Relaxed structures: HfTiN2

The amount of Zr in HfTiN2 was varied, by putting it in place of one Ti atom in cells of 32 and 16 atoms. In each cell the atoms and the lattice relaxed.

Zr substituting for Ti in HfTiN2 (P4/mmm), 12.5% Zr, relaxed in PBEsol (VASP):
{"group": "I4/mmm", "cell": {"a": 8.785, "c": 8.777}, "sites": [["Hf", "16n", 0, 0.2513, 0.2516], ["N", "4d", 0, 0.5, 0.25], ["N", "4e", 0, 0, 0.2558], ["N", "8f", 0.25, 0.25, 0.25], ["N", "8i", 0, 0.256, 0], ["N", "8j", 0, 0.2498, 0.5], ["Ti", "2b", 0, 0, 0.5], ["Ti", "4c", 0, 0.5, 0], ["Ti", "8h", 0.2468, 0.2468, 0.5], ["Zr", "2a", 0, 0, 0]]}

Zr substituting for Ti in HfTiN2 (P4/mmm), 25% Zr, relaxed in PBEsol (VASP):
{"group": "I4/mmm", "cell": {"a": 6.238, "c": 8.813}, "sites": [["Hf", "8f", 0.25, 0.25, 0.25], ["N", "4d", 0, 0.5, 0.25], ["N", "4e", 0, 0, 0.2559], ["N", "8h", 0.2441, 0.2441, 0.5], ["Ti", "2b", 0, 0, 0.5], ["Ti", "4c", 0, 0.5, 0], ["Zr", "2a", 0, 0, 0]]}
